Mg4Hf4Cu3AgAu4 (P-43m)

Mg4Hf4Cu3AgAu4 was derived from MgHfCuZn (F-43m) by replacing 25% of the Cu by Ag in an ordered pattern, then replacing Zn by Au.

r2SCAN: meta-GGA DFT (VASP), gave the structure
HSE06: hybrid DFT (VASP), at the r2SCAN geometry
PET-MAD-S 1.6: machine-learned potential, relaxed for itself

Computing times, on virtual CPUs of a shared Intel Xeon server
Method | k-points | One run
r2SCAN (VASP) | 5×5×5 | not given
r2SCAN (GPAW) | 5×5×5 | 14 min on 8 CPUs
rMS-RPBEl (VASP) | 5×5×5 | not given
HSE06 (VASP) | 6×6×6 | not given
PET-MAD-S 1.6 | n/a | under 1 s on 1 CPU
One run is the wall time to compute the 16-atom cell from scratch, at fixed geometry with those k-points, plus any analysis of its bands, orbitals and charges, which differs between methods. HSE06 (VASP) takes its exact exchange from every second k-point along each axis.

HSE06 tends to make a metal's bands too wide and its moments too large, so a GGA is often nearer to measurement. The density of states is a broadened average over interpolated bands, and can be 20% or more from the value at the Fermi level itself.

The crystal is cubic (P-43m). Its primitive cell in fractional coordinates:
a, b, c = 6.52, 6.52, 6.52 Å; α, β, γ = 90°, 90°, 90°
Mg 0.9985 0.0015 0.0015
Mg 0.9985 0.4985 0.4985
Mg 0.5015 0.0015 0.4985
Mg 0.5015 0.4985 0.0015
Ag 0.25 0.75 0.75
Cu 0.25 0.25 0.25
Cu 0.75 0.75 0.25
Cu 0.75 0.25 0.75
Au 0.75 0.25 0.25
Au 0.75 0.75 0.75
Au 0.25 0.25 0.75
Au 0.25 0.75 0.25
Hf 0.5052 0.4948 0.4948
Hf 0.5052 0.0052 0.0052
Hf 0.9948 0.4948 0.0052
Hf 0.9948 0.0052 0.4948

At 0 K, PET-MAD-S 1.6 finds it unstable, with imaginary vibration at the zone centre (down to 30i cm⁻¹).

Formation energy (eV/atom): r2SCAN gives −0.379, PET-MAD-S 1.6 gives −0.339
Volume per atom (Å³): r2SCAN gives 17.32, PET-MAD-S 1.6 gives 17.51
Density of states within 0.4 eV of E_F (states/eV per atom): r2SCAN gives 0.43, HSE06 gives 0.35

It has no band gap in r2SCAN. It has none in HSE06 either.